Computed properties of FeCoNi (Pnma)

The starting structure is a calculated one from the Alexandria database (agm003606625).

Structure relaxed by PBEsol in a DFT program. Also run on that structure: the hybrid HSE06. Relaxed separately: the machine-learned potential PET-OMat-S and r2SCAN.

Computing times, on virtual CPUs of a shared AMD EPYC server
Method | k-points | One run
PBEsol | 7×8×4 | 2.8 min on 1 CPU
r2SCAN | 7×8×4 | 1.7 min on 2 CPUs
HSE06 | 7×8×4 | 4.6 min on 16 CPUs
HISS | 7×8×4 | 4.3 min on 16 CPUs
PET-OMat-S | n/a | under 1 s on 1 CPU
PBEsol+DMFT (w2dynamics) | 10×8×6 | not given
One run is the wall time to compute the 12-atom cell from scratch, at fixed geometry with those k-points, plus any analysis of its bands, orbitals and charges, which differs between methods. DMFT's k-points and times are for primitive cells, which can have fewer atoms, and one run covers its bands and all the iterations of its loop.

HSE06 tends to make a metal's bands too wide and its moments too large, so a GGA is often nearer to measurement. The density of states is a broadened average over interpolated bands, and can be 20% or more from the value at the Fermi level itself. The spins were started parallel, and another order may lie lower.

The crystal is orthorhombic (Pnma). Its primitive cell in extended XYZ format, in Å:
12
Lattice="4.2918 0 0 0 3.9886 0 0 0 7.4486" pbc="T T T"
Fe 2.838 0.997 4.934
Fe 1.454 2.991 2.514
Fe 3.6 2.991 1.21
Fe 0.692 0.997 6.239
Co 2.875 0.997 2.447
Co 1.417 2.991 5.001
Co 3.563 2.991 6.172
Co 0.729 0.997 1.277
Ni 2.844 0.997 7.437
Ni 1.448 2.991 0.012
Ni 3.594 2.991 3.713
Ni 0.698 0.997 3.736

Property | PBEsol | HSE06 | PET-OMat-S | r2SCAN
Formation energy (eV/atom) | 0.014 | n/a | 0.002 | −0.002
Spin moment per atom (μB) | 1.53 | 1.81 | n/a | 1.75
Volume per atom (Å³) | 10.63 | n/a | 10.64 | 11.05
Bulk modulus (GPa) | 219 | n/a | n/a | n/a
Density of states within 0.4 eV of E_F (states/eV per atom) | 1.31 | 0.44 | n/a | 0.92
Shear modulus (GPa) | 82 | n/a | n/a | n/a

It has no band gap in PBEsol, and the states at the Fermi level are mainly Co d, Fe d and Ni d. It has none in HSE06 or HISS either. Dynamical mean-field theory (PBEsol+DMFT in w2dynamics; U = 7.3 eV and J = 0.88 eV on Co d; U = 6.6 eV and J = 0.82 eV on Fe d; U = 8.5 eV and J = 0.93 eV on Ni d) describes the paramagnet at 600 K. Such results depend on U and J. The paramagnet is a bad metal, in which d electrons of Fe scatter too strongly to form quasiparticles, so it has no mass enhancement. It has unscreened d moments of up to 1.8 μB.

A sample of this composition has been made, with a cell that fits Fm-3m (quoted by Samolyuk et al., 2018).

At 0 K, PBEsol finds no imaginary vibration at the zone centre, though r2SCAN finds it unstable, with imaginary vibration at the zone centre (down to 134i cm⁻¹).